Relaxed structures: TiZrO4

Hydrostatic pressure was applied to TiZrO4. The atoms and the lattice relaxed at each pressure.

TiZrO4 (R-3m), at 5 GPa, relaxed in r2SCAN (VASP):
{"group": "R-3m", "cell": {"a": 3.51, "c": 33.567}, "sites": [["O", "6c", 0, 0, 0.0674], ["O", "6c", 0, 0, 0.1867], ["O", "6c", 0, 0, 0.3113], ["O", "6c", 0, 0, 0.4433], ["Ti", "6c", 0, 0, 0.1284], ["Zr", "6c", 0, 0, 0.3782]]}

TiZrO4 (R-3m), at 5 GPa, relaxed in PBEsol (VASP):
{"group": "R-3m", "cell": {"a": 3.498, "c": 33.34}, "sites": [["O", "6c", 0, 0, 0.0674], ["O", "6c", 0, 0, 0.1869], ["O", "6c", 0, 0, 0.3113], ["O", "6c", 0, 0, 0.4435], ["Ti", "6c", 0, 0, 0.1285], ["Zr", "6c", 0, 0, 0.3782]]}

TiZrO4 (R-3m), at 10 GPa, relaxed in r2SCAN (VASP):
{"group": "R-3m", "cell": {"a": 3.491, "c": 33.369}, "sites": [["O", "6c", 0, 0, 0.0674], ["O", "6c", 0, 0, 0.1869], ["O", "6c", 0, 0, 0.3113], ["O", "6c", 0, 0, 0.4433], ["Ti", "6c", 0, 0, 0.1284], ["Zr", "6c", 0, 0, 0.3782]]}

TiZrO4 (R-3m), at 10 GPa, relaxed in PBEsol (VASP):
{"group": "R-3m", "cell": {"a": 3.478, "c": 33.134}, "sites": [["O", "6c", 0, 0, 0.0674], ["O", "6c", 0, 0, 0.187], ["O", "6c", 0, 0, 0.3113], ["O", "6c", 0, 0, 0.4436], ["Ti", "6c", 0, 0, 0.1284], ["Zr", "6c", 0, 0, 0.3782]]}

TiZrO4 (R-3m), at 20 GPa, relaxed in r2SCAN (VASP):
{"group": "R-3m", "cell": {"a": 3.455, "c": 33.008}, "sites": [["O", "6c", 0, 0, 0.0674], ["O", "6c", 0, 0, 0.1871], ["O", "6c", 0, 0, 0.3114], ["O", "6c", 0, 0, 0.4434], ["Ti", "6c", 0, 0, 0.1283], ["Zr", "6c", 0, 0, 0.3781]]}

TiZrO4 (R-3m), at 20 GPa, relaxed in PBEsol (VASP):
{"group": "R-3m", "cell": {"a": 3.443, "c": 32.756}, "sites": [["O", "6c", 0, 0, 0.0674], ["O", "6c", 0, 0, 0.1873], ["O", "6c", 0, 0, 0.3114], ["O", "6c", 0, 0, 0.4437], ["Ti", "6c", 0, 0, 0.1284], ["Zr", "6c", 0, 0, 0.3782]]}
